Monoclinic W7Cu from first principles

This crystal was modelled from W7Ag (C2/m; itself made from W by substitution) by replacing Ag by Cu.

Method
The DFT code relaxed the cell in r2SCAN, with the DFT code's soft PAW datasets, plane waves to 500 eV, Gaussian smearing of 0.1 eV. A copy was also relaxed with the hybrid HSE06.

Computing times, on virtual CPUs of a shared AMD EPYC server
Method | k-points | One run
r2SCAN | 9×9×8 | 2.2 min on 1 CPU
r2SCAN+SOC | 9×9×8 | 2.7 min on 6 CPUs
HSE06 | 7×7×7 | 89 s on 8 CPUs
HISS | 7×7×7 | 87 s on 8 CPUs
One run is the wall time to compute the 8-atom cell from scratch, at fixed geometry with those k-points, plus any analysis of its bands, orbitals and charges, which differs between methods.

The resistivity is only the part that phonons cause in a perfect, ordered crystal, by the Boltzmann equation with harmonic phonons and no thermal expansion. In tests, half of 74 compounds measured 1.1 to 2 times r2SCAN's value, or 1.2 to 2.1 times PBEsol's, in part from their defects. A quarter measured more, carbides often several times as much, and a few about a third less than was computed. Spin-orbit coupling is left out, and can matter with W: in tests with Ta, W, Re, Ir and Pt, leaving it out put the resistivity 4 to 36% low. The mean over directions is the inverse of the mean conductivity, and is near a polycrystal's value. HSE06 tends to make a metal's bands too wide and its moments too large, so a GGA is often nearer to measurement.

Structure
The crystal is monoclinic (C2/m). Its primitive cell in JSON:
{"lattice_angstrom": [[2.7197, -4.4279, 0.0068], [2.7197, 4.4279, 0.0068], [-1.8004, 0.0, 5.1479]], "species": ["Cu", "W", "W", "W", "W", "W", "W", "W"], "fractional": [[0.5, 0.5, 0.0], [0.4997, 0.9937, 0.7515], [0.5003, 0.0063, 0.2485], [0.0, 0.0, 0.0], [0.9937, 0.4997, 0.7515], [0.5, 0.5, 0.5], [0.0, 0.0, 0.5], [0.0063, 0.5003, 0.2485]]}

Properties
Method | Formation energy (eV/atom) | Volume per atom (Å³) | Resistivity from phonons at 300 K (mean over directions), in μΩ cm
r2SCAN | 0.188 | 15.51 | 15.4
HSE06 | 0.217 | 15.46 | n/a

It has no band gap in r2SCAN, and the states at the Fermi level are mainly W d. It has none in HSE06 or HISS either. The tight-binding model GFN1-xTB disagrees on the volume per atom, giving 16.82 Å³.

Stability
At 0 K, r2SCAN finds no imaginary vibration in a supercell of 64 atoms. In r2SCAN it is unstable against its elements.